Relaxed structures: PdTe2

In PdTe2, one Pd atom in 9 was replaced by Co or Ag. All runs used one cell of 27 atoms, in which the atoms and the lattice relaxed.

Co substituting for Pd in PdTe2 (P-3m1), 1 in 9, relaxed in r2SCAN:
{"group": "R-3m", "cell": {"a": 12.135, "c": 15.763}, "sites": [["Co", "3a", 0, 0, 0], ["Pd", "6c", 0, 0, 0.3332], ["Pd", "18f", 0, 0.3312, 0], ["Te", "18h", 0.1048, 0.2097, 0.0838], ["Te", "18h", 0.1105, 0.5552, 0.4205], ["Te", "18h", 0.1109, 0.2217, 0.4201]]}

Co substituting for Pd in PdTe2 (P-3m1), 1 in 9, relaxed in PBEsol:
{"group": "R-3m", "cell": {"a": 12.041, "c": 15.23}, "sites": [["Co", "3a", 0, 0, 0], ["Pd", "6c", 0, 0, 0.3344], ["Pd", "18f", 0, 0.3313, 0], ["Te", "18h", 0.1046, 0.2093, 0.0858], ["Te", "18h", 0.1105, 0.5552, 0.0896], ["Te", "18h", 0.1108, 0.5554, 0.4219]]}

Co substituting for Pd in PdTe2 (P-3m1), 1 in 9, relaxed in HSE06:
{"group": "R-3m", "cell": {"a": 12.094, "c": 15.557}, "sites": [["Co", "3a", 0, 0, 0], ["Pd", "6c", 0, 0, 0.3325], ["Pd", "18f", 0, 0.331, 0], ["Te", "18h", 0.105, 0.2101, 0.0841], ["Te", "18h", 0.1104, 0.5552, 0.4201], ["Te", "18h", 0.1107, 0.2214, 0.4191]]}

Co substituting for Pd in PdTe2 (P-3m1), 1 in 9, relaxed in HISS:
{"group": "R-3m", "cell": {"a": 12.062, "c": 15.671}, "sites": [["Co", "3a", 0, 0, 0], ["Pd", "6c", 0, 0, 0.3324], ["Pd", "18f", 0, 0.3309, 0], ["Te", "18h", 0.1052, 0.2104, 0.0832], ["Te", "18h", 0.1104, 0.5552, 0.419], ["Te", "18h", 0.1107, 0.2213, 0.4179]]}

Ag substituting for Pd in PdTe2 (P-3m1), 1 in 9, relaxed in r2SCAN:
{"group": "R-3m", "cell": {"a": 12.282, "c": 15.615}, "sites": [["Ag", "3a", 0, 0, 0], ["Pd", "6c", 0, 0, 0.3326], ["Pd", "18f", 0, 0.3348, 0], ["Te", "18h", 0.0997, 0.5498, 0.7571], ["Te", "18h", 0.1108, 0.5554, 0.0874], ["Te", "18h", 0.111, 0.2221, 0.7541]]}

Ag substituting for Pd in PdTe2 (P-3m1), 1 in 9, relaxed in PBEsol:
{"group": "R-3m", "cell": {"a": 12.174, "c": 15.179}, "sites": [["Ag", "3a", 0, 0, 0], ["Pd", "6c", 0, 0, 0.3319], ["Pd", "18f", 0, 0.3344, 0], ["Te", "18h", 0.1011, 0.5506, 0.7585], ["Te", "18h", 0.1109, 0.2218, 0.422], ["Te", "18h", 0.1111, 0.5555, 0.4227]]}

Ag substituting for Pd in PdTe2 (P-3m1), 1 in 9, relaxed in HSE06:
{"group": "R-3m", "cell": {"a": 12.263, "c": 15.332}, "sites": [["Ag", "3a", 0, 0, 0], ["Pd", "6c", 0, 0, 0.3321], ["Pd", "18f", 0, 0.3352, 0], ["Te", "18h", 0.0975, 0.5487, 0.7572], ["Te", "18h", 0.1108, 0.5554, 0.0873], ["Te", "18h", 0.111, 0.222, 0.7537]]}

Ag substituting for Pd in PdTe2 (P-3m1), 1 in 9, relaxed in HISS:
{"group": "R-3m", "cell": {"a": 12.249, "c": 15.376}, "sites": [["Ag", "3a", 0, 0, 0], ["Pd", "6c", 0, 0, 0.3325], ["Pd", "18f", 0, 0.3355, 0], ["Te", "18h", 0.0963, 0.5482, 0.7564], ["Te", "18h", 0.1104, 0.5552, 0.0867], ["Te", "18h", 0.111, 0.2219, 0.7524]]}
